Relaxed structures: Cu2InAlS2Se2

Films of Cu2InAlS2Se2 with (100) faces were cut to different thicknesses. Each has the bulk's composition, and bare surfaces. Indices refer to the conventional cell of the ordered crystal (C2). The in-plane lattice was held at the bulk's, and all atoms relaxed.

The (100) surface of Cu2InAlS2Se2 (C2), 5.5 Å film, relaxed in HSE06:
16
Lattice="11.1148 0 0 0 5.5913 0 0 0 18.3414" pbc="T T F"
Se 6.271 0.687 6.436
S 4.807 4.554 6.741
In 0.967 1.787 7.396
Cu 5.615 2.557 7.905
Cu 7.818 0.321 8.105
Al 3.571 5.322 8.385
S 9.728 1.2 8.886
Se 1.535 4.381 8.911
Se 7.092 3.949 9.431
S 4.171 1.539 9.455
Al 9.128 3.008 9.957
Cu 2.261 2.418 10.236
Cu 0.057 0.182 10.436
In 6.524 0.952 10.946
S 10.364 3.776 11.6
Se 0.714 2.052 11.906

The (100) surface of Cu2InAlS2Se2 (C2), 5.5 Å film, relaxed in PBEsol:
16
Lattice="11.0433 0 0 0 5.4981 0 0 0 18.3414" pbc="T T F"
Se 6.212 0.772 6.475
S 4.783 4.438 6.729
In 1.058 1.662 7.559
Cu 5.531 2.582 7.944
Cu 7.727 0.417 8.113
Al 3.552 5.218 8.382
S 9.659 1.13 8.892
Se 1.531 4.256 9.003
Se 7.052 3.935 9.338
S 4.137 1.564 9.45
Al 9.073 2.973 9.959
Cu 2.205 2.277 10.229
Cu 0.01 0.111 10.398
In 6.58 1.031 10.782
S 10.304 3.754 11.612
Se 0.69 1.921 11.867

The (100) surface of Cu2InAlS2Se2 (C2), 5.5 Å film, relaxed in r2SCAN:
16
Lattice="11.0882 0 0 0 5.5461 0 0 0 18.3414" pbc="T T F"
Se 6.266 0.739 6.46
S 4.8 4.479 6.736
In 0.996 1.751 7.452
Cu 5.586 2.569 7.921
Cu 7.769 0.393 8.125
Al 3.558 5.271 8.362
S 9.697 1.172 8.904
Se 1.543 4.316 8.957
S 4.153 1.545 9.437
Se 7.087 3.947 9.385
Al 9.102 2.992 9.979
Cu 2.224 2.324 10.216
Cu 0.042 0.148 10.42
In 6.54 0.966 10.89
S 10.344 3.784 11.605
Se 0.722 1.978 11.882

The (100) surface of Cu2InAlS2Se2 (C2), 8.3 Å film, relaxed in HSE06:
24
Lattice="11.1148 0 0 0 5.5913 0 0 0 21.0984" pbc="T T F"
Se 6.457 0.71 6.388
S 4.931 4.608 6.679
In 10.37 3.431 7.279
Cu 5.746 2.58 7.788
Cu 8.131 0.524 8.055
Al 3.561 5.261 8.301
Se 7.419 3.937 9.034
Se 1.634 4.179 8.956
S 9.942 1.387 9.151
S 4.395 1.437 9.338
Cu 2.841 2.758 10.549
Al 8.85 2.758 10.549
Cu 0.207 5.553 10.549
In 6.094 5.553 10.549
S 4.395 4.078 11.76
S 9.942 4.129 11.947
Se 1.634 1.336 12.142
Se 7.419 1.578 12.064
Al 3.561 0.255 12.798
Cu 8.131 4.991 13.043
Cu 5.746 2.936 13.31
In 10.37 2.085 13.819
S 4.931 0.908 14.419
Se 6.457 4.805 14.71

The (100) surface of Cu2InAlS2Se2 (C2), 8.3 Å film, relaxed in PBEsol:
24
Lattice="11.0433 0 0 0 5.4981 0 0 0 21.0984" pbc="T T F"
Se 6.457 0.721 6.513
S 4.916 4.449 6.763
In 10.178 3.562 7.39
Cu 5.666 2.548 7.863
Cu 8.097 0.493 8.133
Al 3.555 5.08 8.421
Se 7.406 3.815 9.015
Se 1.559 4.071 9.038
S 9.931 1.312 9.14
S 4.356 1.447 9.373
Cu 2.851 2.712 10.549
Al 8.869 2.712 10.549
Cu 0.168 5.461 10.549
In 6.114 5.461 10.549
S 4.356 3.977 11.725
S 9.931 4.111 11.959
Se 1.559 1.352 12.061
Se 7.406 1.608 12.083
Al 3.555 0.344 12.677
Cu 8.097 4.931 12.965
Cu 5.666 2.876 13.235
In 10.178 1.861 13.709
S 4.916 0.975 14.336
Se 6.457 4.703 14.586

The (100) surface of Cu2InAlS2Se2 (C2), 8.3 Å film, relaxed in r2SCAN:
24
Lattice="11.0882 0 0 0 5.5461 0 0 0 21.0984" pbc="T T F"
Se 6.492 0.745 6.452
S 4.924 4.524 6.708
In 10.301 3.428 7.298
Cu 5.7 2.583 7.81
Cu 8.121 0.504 8.091
Al 3.545 5.191 8.317
Se 7.421 3.881 9.03
Se 1.604 4.133 8.993
S 9.943 1.34 9.156
S 4.364 1.449 9.334
Cu 2.852 2.736 10.549
Al 8.865 2.736 10.549
Cu 0.186 5.509 10.549
In 6.087 5.509 10.549
S 4.364 4.022 11.764
S 9.943 4.131 11.942
Se 1.604 1.338 12.106
Se 7.421 1.59 12.069
Al 3.545 0.28 12.782
Cu 8.121 4.967 13.007
Cu 5.7 2.888 13.289
In 10.301 2.043 13.801
S 4.924 0.947 14.391
Se 6.492 4.726 14.647

The (100) surface of Cu2InAlS2Se2 (C2), 11.0 Å film, relaxed in HSE06:
32
Lattice="11.1148 0 0 0 5.5913 0 0 0 23.8554" pbc="T T F"
Se 6.498 0.646 6.335
S 4.955 4.569 6.619
In 10.131 3.606 7.431
Cu 5.784 2.53 7.727
Cu 8.064 0.423 8.064
Al 3.591 5.28 8.219
Se 1.702 4.129 8.832
S 9.801 1.377 9.153
Se 7.269 3.919 9.188
S 4.404 1.447 9.279
Cu 0.152 5.478 10.25
Cu 3.1 3.033 10.527
Al 8.672 2.624 10.64
In 5.908 5.564 10.681
Se 1.742 1.258 11.637
S 9.965 4.128 11.762
S 4.407 4.164 12.093
Se 7.299 1.443 12.218
Al 3.114 0.077 13.215
In 0.35 2.728 13.175
Cu 8.658 5.259 13.328
Cu 5.709 2.814 13.606
S 9.962 1.254 14.576
S 4.244 1.324 14.702
Se 1.712 4.373 14.667
Se 7.259 4.164 15.024
Al 9.148 3.013 15.637
Cu 2.506 2.278 15.791
Cu 0.227 0.171 16.128
In 4.574 4.687 16.424
S 10.513 3.724 17.236
Se 0.94 2.055 17.521

The (100) surface of Cu2InAlS2Se2 (C2), 11.0 Å film, relaxed in PBEsol:
32
Lattice="11.0433 0 0 0 5.4981 0 0 0 23.8554" pbc="T T F"
Se 6.503 0.599 6.478
S 4.956 4.363 6.754
In 9.912 3.711 7.588
Cu 5.757 2.443 7.817
Cu 8.013 0.393 8.193
Al 3.598 5.061 8.395
Se 1.594 4.013 8.872
S 9.756 1.316 9.217
Se 7.231 3.791 9.245
S 4.355 1.467 9.308
Cu 0.13 5.356 10.282
Cu 3.121 3.069 10.457
In 5.907 0.02 10.69
Al 8.64 2.549 10.737
Se 1.75 1.264 11.513
S 9.927 4.112 11.798
S 4.405 4.042 12.057
Se 7.271 1.392 12.343
Al 3.118 0.107 13.119
In 0.385 2.636 13.165
Cu 8.642 5.085 13.398
Cu 5.652 2.798 13.574
S 9.877 1.189 14.548
S 4.234 1.34 14.638
Se 1.709 4.363 14.61
Se 7.115 4.141 14.983
Al 9.12 3.093 15.46
Cu 2.491 2.263 15.662
Cu 0.235 0.213 16.038
In 4.39 4.443 16.268
S 10.477 3.791 17.102
Se 0.981 2.057 17.378

The (100) surface of Cu2InAlS2Se2 (C2), 11.0 Å film, relaxed in r2SCAN:
32
Lattice="11.0882 0 0 0 5.5461 0 0 0 23.8554" pbc="T T F"
Se 6.537 0.648 6.413
S 4.959 4.463 6.676
In 10.021 3.603 7.455
Cu 5.764 2.508 7.754
Cu 8.07 0.387 8.116
Al 3.58 5.187 8.266
Se 1.646 4.085 8.851
S 9.793 1.338 9.192
Se 7.266 3.855 9.214
S 4.374 1.462 9.271
Cu 0.133 5.411 10.278
Cu 3.113 3.048 10.477
Al 8.667 2.589 10.686
In 5.905 5.542 10.672
Se 1.744 1.26 11.587
S 9.947 4.123 11.787
S 4.403 4.102 12.068
Se 7.288 1.419 12.268
Al 3.123 0.09 13.169
In 0.361 2.683 13.184
Cu 8.657 5.177 13.378
Cu 5.677 2.815 13.577
S 9.918 1.217 14.585
Se 1.722 4.37 14.642
S 4.248 1.341 14.664
Se 7.19 4.14 15.005
Al 9.124 3.039 15.589
Cu 2.526 2.292 15.74
Cu 0.219 0.171 16.101
In 4.477 4.622 16.4
S 10.503 3.762 17.18
Se 0.992 2.031 17.442

The (100) surface of Cu2InAlS2Se2 (C2), 13.8 Å film, relaxed in HSE06:
40
Lattice="11.1148 0 0 0 5.5913 0 0 0 26.6123" pbc="T T F"
Se 6.465 0.672 6.335
S 4.928 4.585 6.61
In 10.168 3.625 7.379
Cu 5.746 2.542 7.736
Cu 8.066 0.44 8.042
Al 3.55 5.284 8.199
Se 1.672 4.125 8.837
S 9.826 1.399 9.106
Se 7.261 3.935 9.148
S 4.355 1.446 9.277
Cu 0.151 5.501 10.259
Cu 2.982 2.919 10.541
Al 8.704 2.669 10.579
In 5.871 5.542 10.648
Se 1.661 1.227 11.788
S 9.987 4.14 11.758
S 4.3 4.155 12.019
Se 7.333 1.436 12.108
In 0.239 2.739 13.306
Cu 5.598 2.739 13.306
Al 3.016 5.535 13.306
Cu 8.88 5.535 13.306
Se 7.333 4.042 14.504
S 4.3 1.323 14.593
Se 1.661 4.251 14.825
S 9.987 1.338 14.855
Al 8.704 2.809 16.033
In 5.871 5.527 15.964
Cu 2.982 2.559 16.071
Cu 0.151 5.569 16.354
S 4.355 4.032 17.335
Se 7.261 1.543 17.465
S 9.826 4.079 17.506
Se 1.672 1.353 17.775
Al 3.55 0.194 18.413
Cu 8.066 5.038 18.571
Cu 5.746 2.936 18.877
In 10.168 1.853 19.233
S 4.928 0.893 20.002
Se 6.465 4.806 20.277

The (100) surface of Cu2InAlS2Se2 (C2), 13.8 Å film, relaxed in PBEsol:
40
Lattice="11.0433 0 0 0 5.4981 0 0 0 26.6123" pbc="T T F"
Se 6.479 0.672 6.487
S 4.931 4.419 6.722
In 9.98 3.768 7.56
Cu 5.686 2.502 7.827
Cu 8.04 0.401 8.158
Al 3.544 5.118 8.326
Se 1.603 4.009 8.918
S 9.795 1.351 9.161
Se 7.216 3.831 9.199
S 4.298 1.483 9.311
Cu 0.135 5.391 10.281
Cu 2.988 2.907 10.548
Al 8.674 2.611 10.656
In 5.828 5.477 10.671
Se 1.656 1.209 11.728
S 9.945 4.145 11.783
S 4.27 4.039 12.032
Se 7.287 1.408 12.197
In 0.262 2.693 13.306
Cu 5.545 2.693 13.306
Al 2.981 5.442 13.306
Cu 8.853 5.442 13.306
Se 7.287 3.978 14.415
S 4.27 1.348 14.58
S 9.945 1.242 14.829
Se 1.656 4.178 14.884
In 5.828 5.408 15.941
Al 8.674 2.776 15.957
Cu 2.988 2.479 16.065
Cu 0.135 5.493 16.332
S 4.298 3.904 17.301
Se 7.216 1.556 17.413
S 9.795 4.035 17.452
Se 1.603 1.378 17.694
Al 3.544 0.269 18.286
Cu 8.04 4.985 18.455
Cu 5.686 2.884 18.785
In 9.98 1.618 19.052
S 4.931 0.967 19.89
Se 6.479 4.714 20.125

The (100) surface of Cu2InAlS2Se2 (C2), 13.8 Å film, relaxed in r2SCAN:
40
Lattice="11.0882 0 0 0 5.5461 0 0 0 26.6123" pbc="T T F"
Se 6.503 0.695 6.416
S 4.929 4.495 6.658
In 10.083 3.661 7.425
Cu 5.71 2.54 7.766
Cu 8.074 0.404 8.088
Al 3.535 5.215 8.228
Se 1.639 4.079 8.877
S 9.819 1.369 9.136
Se 7.25 3.883 9.175
S 4.322 1.467 9.275
Cu 0.133 5.443 10.27
Cu 2.992 2.909 10.535
Al 8.697 2.641 10.614
In 5.846 5.511 10.654
Se 1.662 1.214 11.758
S 9.972 4.145 11.767
S 4.284 4.091 12.027
Se 7.318 1.421 12.145
In 0.254 2.717 13.306
Cu 5.576 2.717 13.306
Al 3.004 5.49 13.306
Cu 8.88 5.49 13.306
Se 7.318 4.013 14.467
S 4.284 1.342 14.585
S 9.972 1.289 14.845
Se 1.662 4.22 14.854
Al 8.697 2.793 15.998
In 5.846 5.469 15.958
Cu 2.992 2.524 16.077
Cu 0.133 5.536 16.343
S 4.322 3.966 17.337
Se 7.25 1.55 17.438
S 9.819 4.065 17.477
Se 1.639 1.354 17.735
Al 3.535 0.219 18.384
Cu 8.074 5.029 18.524
Cu 5.71 2.894 18.847
In 10.083 1.773 19.188
S 4.929 0.938 19.955
Se 6.503 4.739 20.196
